Relaxed structures: Fe8Ga

One point defect at a time was put into Fe8Ga: Ga-on-Fe antisite (14-fold site); Fe vacancy (8-fold site). The perfect cell has 27 atoms. Its lattice was held, and the atoms relaxed.

A neutral Ga-on-Fe antisite (14-fold site) in Fe8Ga (I4/mmm), 27-atom cell, spin-polarized, relaxed in r2SCAN (doubtful: the result may have an error that comes from the set-up or the analysis):
{"group": "Fmm2", "cell": {"a": 8.863, "b": 12.071, "c": 12.071}, "sites": [["Fe", "4a", 0, 0, 0.3371], ["Fe", "8c", 0, 0.1646, 0.8342], ["Fe", "8c", 0, 0.1656, 0.4991], ["Fe", "8c", 0, 0.1705, 0.1655], ["Fe", "8d", 0.1694, 0, 0.4989], ["Fe", "8d", 0.1712, 0, 0.8346], ["Fe", "16e", 0.1656, 0.1696, 0.6666], ["Fe", "16e", 0.1658, 0.1672, 0.3329], ["Fe", "16e", 0.1686, 0.1686, 0], ["Ga", "4a", 0, 0, 0.6683], ["Ga", "4a", 0, 0, 0.9924], ["Ga", "8d", 0.1668, 0, 0.1699]]}

A neutral Ga-on-Fe antisite (14-fold site) in Fe8Ga (I4/mmm), 27-atom cell, spin-polarized, relaxed in PBEsol (doubtful: the result may have an error that comes from the set-up or the analysis):
{"group": "Fmm2", "cell": {"a": 8.436, "b": 11.905, "c": 11.905}, "sites": [["Fe", "4a", 0, 0, 0.3389], ["Fe", "8c", 0, 0.1655, 0.8333], ["Fe", "8c", 0, 0.166, 0.5002], ["Fe", "8c", 0, 0.17, 0.1653], ["Fe", "8d", 0.1677, 0, 0.4963], ["Fe", "8d", 0.1717, 0, 0.8363], ["Fe", "16e", 0.1659, 0.1667, 0.3324], ["Fe", "16e", 0.1664, 0.1709, 0.6667], ["Fe", "16e", 0.1689, 0.1691, 0.9996], ["Ga", "4a", 0, 0, 0.6678], ["Ga", "4a", 0, 0, 0.9935], ["Ga", "8d", 0.1694, 0, 0.1711]]}

A neutral Fe vacancy (8-fold site) in Fe8Ga (I4/mmm), 27-atom cell, spin-polarized, relaxed in r2SCAN:
{"group": "Imm2", "cell": {"a": 8.535, "b": 8.863, "c": 8.535}, "sites": [["Fe", "2a", 0, 0, 0.3273], ["Fe", "4c", 0.1634, 0.5, 0.168], ["Fe", "4c", 0.1682, 0.5, 0.4998], ["Fe", "4c", 0.1728, 0.5, 0.8349], ["Fe", "4d", 0, 0.3328, 0.3365], ["Fe", "4d", 0, 0.3388, 0.6675], ["Fe", "8e", 0.159, 0.1615, 0.5054], ["Fe", "8e", 0.1648, 0.1583, 0.8213], ["Fe", "8e", 0.1727, 0.1692, 0.1715], ["Ga", "2a", 0, 0, 0.0073], ["Ga", "4d", 0, 0.3288, 0.996]]}

A neutral Fe vacancy (8-fold site) in Fe8Ga (I4/mmm), 27-atom cell, spin-polarized, relaxed in PBEsol:
{"group": "Imm2", "cell": {"a": 8.418, "b": 8.436, "c": 8.418}, "sites": [["Fe", "2a", 0, 0, 0.3297], ["Fe", "4c", 0.1697, 0.5, 0.4981], ["Fe", "4c", 0.1698, 0.5, 0.1705], ["Fe", "4c", 0.1731, 0.5, 0.83], ["Fe", "4d", 0, 0.3331, 0.3345], ["Fe", "4d", 0, 0.3381, 0.6661], ["Fe", "8e", 0.1616, 0.1629, 0.5039], ["Fe", "8e", 0.1629, 0.1609, 0.8226], ["Fe", "8e", 0.1731, 0.1692, 0.1728], ["Ga", "2a", 0, 0, 0.0083], ["Ga", "4d", 0, 0.333, 0.9995]]}
